Relaxed structures: CoSi

A uniaxial stress strained CoSi along [010]. Positive strain is tensile. The atoms and the rest of the lattice relaxed, so that the only stress is the imposed one.

CoSi (Pnma), relaxed in optB86b-vdW (VASP):
{"group": "Pnma", "cell": {"a": 5.282, "b": 2.917, "c": 5.987}, "sites": [["Co", "4c", 0.0038, 0.75, 0.199], ["Si", "4c", 0.1893, 0.75, 0.5595]]}

CoSi (Pnma), relaxed in OFR2 (VASP):
{"group": "Pnma", "cell": {"a": 5.233, "b": 2.904, "c": 5.956}, "sites": [["Co", "4c", 0.0039, 0.75, 0.1994], ["Si", "4c", 0.1882, 0.75, 0.5595]]}

CoSi (Pnma), -0.5% uniaxial strain along [010], relaxed in r2SCAN (our DFT code):
{"group": "Pnma", "cell": {"a": 5.257, "b": 2.878, "c": 5.988}, "sites": [["Co", "4c", 0.0031, 0.75, 0.1995], ["Si", "4c", 0.188, 0.75, 0.5584]]}

CoSi (Pnma), -0.5% uniaxial strain along [010], relaxed in PBEsol (our DFT code):
{"group": "Pnma", "cell": {"a": 5.295, "b": 2.856, "c": 5.953}, "sites": [["Co", "4c", 0.004, 0.75, 0.1976], ["Si", "4c", 0.1891, 0.75, 0.558]]}

CoSi (Pnma), -0.5% uniaxial strain along [010], relaxed in optB86b-vdW (VASP):
{"group": "Pnma", "cell": {"a": 5.292, "b": 2.903, "c": 5.993}, "sites": [["Co", "4c", 0.0037, 0.75, 0.1989], ["Si", "4c", 0.1894, 0.75, 0.559]]}

CoSi (Pnma), -0.5% uniaxial strain along [010], relaxed in OFR2 (VASP):
{"group": "Pnma", "cell": {"a": 5.241, "b": 2.889, "c": 5.964}, "sites": [["Co", "4c", 0.0037, 0.75, 0.1993], ["Si", "4c", 0.1884, 0.75, 0.5591]]}

CoSi (Pnma), -0.5% uniaxial strain along [010], relaxed in HSE06 (our DFT code):
{"group": "Pnma", "cell": {"a": 5.235, "b": 2.823, "c": 6.012}, "sites": [["Co", "4c", 0.0014, 0.75, 0.2025], ["Si", "4c", 0.1906, 0.75, 0.5567]]}

CoSi (Pnma), -0.5% uniaxial strain along [010], relaxed in LDA (CP2K):
{"group": "Pnma", "cell": {"a": 5.222, "b": 2.861, "c": 5.897}, "sites": [["Co", "4c", 0.0039, 0.75, 0.1983], ["Si", "4c", 0.1897, 0.75, 0.5593]]}

CoSi (Pnma), +0.5% uniaxial strain along [010], relaxed in r2SCAN (our DFT code):
{"group": "Pnma", "cell": {"a": 5.243, "b": 2.907, "c": 5.972}, "sites": [["Co", "4c", 0.0033, 0.75, 0.1997], ["Si", "4c", 0.1875, 0.75, 0.5593]]}

CoSi (Pnma), +0.5% uniaxial strain along [010], relaxed in PBEsol (our DFT code):
{"group": "Pnma", "cell": {"a": 5.269, "b": 2.885, "c": 5.944}, "sites": [["Co", "4c", 0.0042, 0.75, 0.1982], ["Si", "4c", 0.1889, 0.75, 0.559]]}

CoSi (Pnma), +0.5% uniaxial strain along [010], relaxed in optB86b-vdW (VASP):
{"group": "Pnma", "cell": {"a": 5.273, "b": 2.932, "c": 5.979}, "sites": [["Co", "4c", 0.004, 0.75, 0.1992], ["Si", "4c", 0.1891, 0.75, 0.56]]}

CoSi (Pnma), +0.5% uniaxial strain along [010], relaxed in OFR2 (VASP):
{"group": "Pnma", "cell": {"a": 5.226, "b": 2.919, "c": 5.947}, "sites": [["Co", "4c", 0.004, 0.75, 0.1994], ["Si", "4c", 0.188, 0.75, 0.56]]}

CoSi (Pnma), +0.5% uniaxial strain along [010], relaxed in HSE06 (our DFT code):
{"group": "Pnma", "cell": {"a": 5.227, "b": 2.852, "c": 5.993}, "sites": [["Co", "4c", 0.0016, 0.75, 0.2023], ["Si", "4c", 0.19, 0.75, 0.5576]]}

CoSi (Pnma), +0.5% uniaxial strain along [010], relaxed in LDA (CP2K):
{"group": "Pnma", "cell": {"a": 5.202, "b": 2.89, "c": 5.884}, "sites": [["Co", "4c", 0.0041, 0.75, 0.1986], ["Si", "4c", 0.1894, 0.75, 0.5604]]}

CoSi (Pnma), +1% uniaxial strain along [010], relaxed in r2SCAN (our DFT code):
{"group": "Pnma", "cell": {"a": 5.236, "b": 2.921, "c": 5.963}, "sites": [["Co", "4c", 0.0034, 0.75, 0.1997], ["Si", "4c", 0.1873, 0.75, 0.5597]]}

CoSi (Pnma), +1% uniaxial strain along [010], relaxed in PBEsol (our DFT code):
{"group": "Pnma", "cell": {"a": 5.258, "b": 2.899, "c": 5.938}, "sites": [["Co", "4c", 0.0043, 0.75, 0.1984], ["Si", "4c", 0.1887, 0.75, 0.5595]]}

CoSi (Pnma), +1% uniaxial strain along [010], relaxed in optB86b-vdW (VASP):
{"group": "Pnma", "cell": {"a": 5.265, "b": 2.947, "c": 5.971}, "sites": [["Co", "4c", 0.0041, 0.75, 0.1993], ["Si", "4c", 0.1889, 0.75, 0.5605]]}

CoSi (Pnma), +1% uniaxial strain along [010], relaxed in OFR2 (VASP):
{"group": "Pnma", "cell": {"a": 5.219, "b": 2.933, "c": 5.938}, "sites": [["Co", "4c", 0.0042, 0.75, 0.1994], ["Si", "4c", 0.1878, 0.75, 0.5605]]}

CoSi (Pnma), +1% uniaxial strain along [010], relaxed in HSE06 (our DFT code):
{"group": "Pnma", "cell": {"a": 5.222, "b": 2.866, "c": 5.984}, "sites": [["Co", "4c", 0.0016, 0.75, 0.2022], ["Si", "4c", 0.1897, 0.75, 0.558]]}

CoSi (Pnma), +1% uniaxial strain along [010], relaxed in LDA (CP2K):
{"group": "Pnma", "cell": {"a": 5.193, "b": 2.904, "c": 5.877}, "sites": [["Co", "4c", 0.0043, 0.75, 0.1987], ["Si", "4c", 0.1892, 0.75, 0.5609]]}

CoSi (Pnma), +1% uniaxial strain along [010], other dimensions held, relaxed in r2SCAN (our DFT code):
{"group": "Pnma", "cell": {"a": 5.249, "b": 2.921, "c": 5.98}, "sites": [["Co", "4c", 0.0032, 0.75, 0.1999], ["Si", "4c", 0.1875, 0.75, 0.5595]]}

CoSi (Pnma), +1% uniaxial strain along [010], other dimensions held, relaxed in PBEsol (our DFT code):
{"group": "Pnma", "cell": {"a": 5.281, "b": 2.899, "c": 5.948}, "sites": [["Co", "4c", 0.0041, 0.75, 0.1983], ["Si", "4c", 0.1889, 0.75, 0.5593]]}

CoSi (Pnma), +1% uniaxial strain along [010], other dimensions held, relaxed in optB86b-vdW (VASP):
{"group": "Pnma", "cell": {"a": 5.282, "b": 2.947, "c": 5.987}, "sites": [["Co", "4c", 0.0039, 0.75, 0.1994], ["Si", "4c", 0.1891, 0.75, 0.5603]]}

CoSi (Pnma), +1% uniaxial strain along [010], other dimensions held, relaxed in OFR2 (VASP):
{"group": "Pnma", "cell": {"a": 5.233, "b": 2.933, "c": 5.956}, "sites": [["Co", "4c", 0.0039, 0.75, 0.1996], ["Si", "4c", 0.188, 0.75, 0.5603]]}

CoSi (Pnma), +1% uniaxial strain along [010], other dimensions held, relaxed in HSE06 (our DFT code):
{"group": "Pnma", "cell": {"a": 5.231, "b": 2.866, "c": 6.002}, "sites": [["Co", "4c", 0.0014, 0.75, 0.2025], ["Si", "4c", 0.1899, 0.75, 0.5579]]}

CoSi (Pnma), +1% uniaxial strain along [010], other dimensions held, relaxed in LDA (CP2K):
{"group": "Pnma", "cell": {"a": 5.211, "b": 2.904, "c": 5.891}, "sites": [["Co", "4c", 0.004, 0.75, 0.1988], ["Si", "4c", 0.1894, 0.75, 0.5607]]}
